Relaxed structures: GaAlSb2

Films of GaAlSb2 with (010) faces were cut to different thicknesses. Each has the bulk's composition, and bare surfaces. Indices refer to the conventional cell of the ordered crystal (Cm). The in-plane lattice was held at the bulk's, and all atoms relaxed.

The (010) surface of GaAlSb2 (Cm), 8.4 Å film, relaxed in PBE (VASP):
12
Lattice="6.2708 -0.0003 0 -3.1189 5.461 0 0 0 18.5848" pbc="T T F"
Sb 2.01 2.854 6.142
Ga 1.384 0.078 6.502
Sb -1.381 2.606 6.473
Al 1.715 5.385 7.096
Sb 3.171 0.444 9.292
Al -1.26 2.706 9.292
Ga 1.427 2.759 9.292
Sb -2.858 5.009 9.292
Al 1.715 5.385 11.489
Ga 1.384 0.078 12.082
Sb -1.381 2.606 12.112
Sb 2.01 2.854 12.443
